Crystal record: CsTlHfF6 (P312)

CsTlHfF6 was derived from CsTlZrF6 (P312) by replacing Zr by Hf.

We optimised the atoms and lattice with plane-wave r2SCAN in our DFT code, keeping the symmetry. We then ran the hybrid HSE06 (VASP) on the result. For comparison we relaxed it with PBEsol (our DFT code) and the machine-learned potential PET-MAD-S 1.6.

Computing times, on virtual CPUs of a shared AMD EPYC server
Method | k-points | One run
r2SCAN (our DFT code) | 4×4×4 | 42 s on 1 CPU
PBEsol (our DFT code) | 4×4×4 | 23 s on 1 CPU
rSCAN (GPAW) | 4×4×4 | not given
B3PW91 (VASP) | 2×2×2 | not given
HSE06 (VASP) | 2×2×2 | not given
HSE06+BSE (VASP) | 4×4×4 | not given
PET-MAD-S 1.6 | n/a | under 1 s on 1 CPU
One run is the wall time to compute the 9-atom cell from scratch, at fixed geometry with those k-points, plus any analysis of its bands, orbitals and charges, which differs between methods. The time of a method with +BSE in its name includes its semilocal bands and screening, but not the run whose gap it borrows.

Spin-orbit coupling is left out of the properties listed below, though the crystal holds Tl.

Property | r2SCAN | HSE06 | PBEsol | PET-MAD-S 1.6
Band gap (eV) | 5.51 | 6.29 | 5.15 | n/a
Formation energy (eV/atom) | −3.400 | n/a | −3.155 | −3.415
Volume per atom (Å³) | 23.65 | n/a | 23.68 | 23.37
Bulk modulus (GPa) | n/a | n/a | 16 | 16
Harmonic-mean electron mass (m_e) | 1.273 | n/a | 1.302 | n/a
Mean electronic permittivity | 2.12 | n/a | 2.19 | n/a

In r2SCAN the gap is indirect; the valence edge is mainly Tl s and F p; the conduction edge is mainly Tl p. Excitons were added by the Bethe-Salpeter equation (HSE06+BSE, in VASP), on PBEsol bands moved rigidly to the gap of HSE06. In tests, such excitons' binding energies lay up to 35% above those of published calculations. The ions are held still. In a polar crystal their screening weakens the real binding, at times severalfold if it is well under 1 eV. The equation's k-mesh and limited bands can put its refractive index 5% off, or 10% near the absorption edge. HSE06's gap is often 1 to 3 eV too narrow in a wide-gap crystal, and about 1 eV in a thin film, which puts the excitons too low by as much, and an index up to 15% too high. In HSE06+BSE, the lowest direct exciton's binding energy is 1.80 eV, the lowest bright exciton's energy is 4.67 eV and the mean refractive index at 589 nm is 1.65. The binding energy counts from the smallest direct gap, and that exciton is bright.

At 0 K, r2SCAN finds it unstable, with imaginary vibration at the zone centre (down to 34i cm⁻¹).

The crystal is trigonal (P312). Its primitive cell in POSCAR format:
CsTlHfF6
1.0
6.6312 0 0
-3.3156 5.7428 0
0 0 5.5895
F Hf Cs Tl
6 1 1 1
Direct
0.4174 0.0812 0.7015
0.9188 0.3362 0.7015
0.6638 0.5826 0.7015
0.9188 0.5826 0.2985
0.6638 0.0812 0.2985
0.4174 0.3362 0.2985
0.6667 0.3333 0.5
0 0 0
0.3333 0.6667 0.5

Cs has 6 F at 3.04 Å; Hf has 6 F at 2.01 Å; Tl has 6 F at 2.76 Å.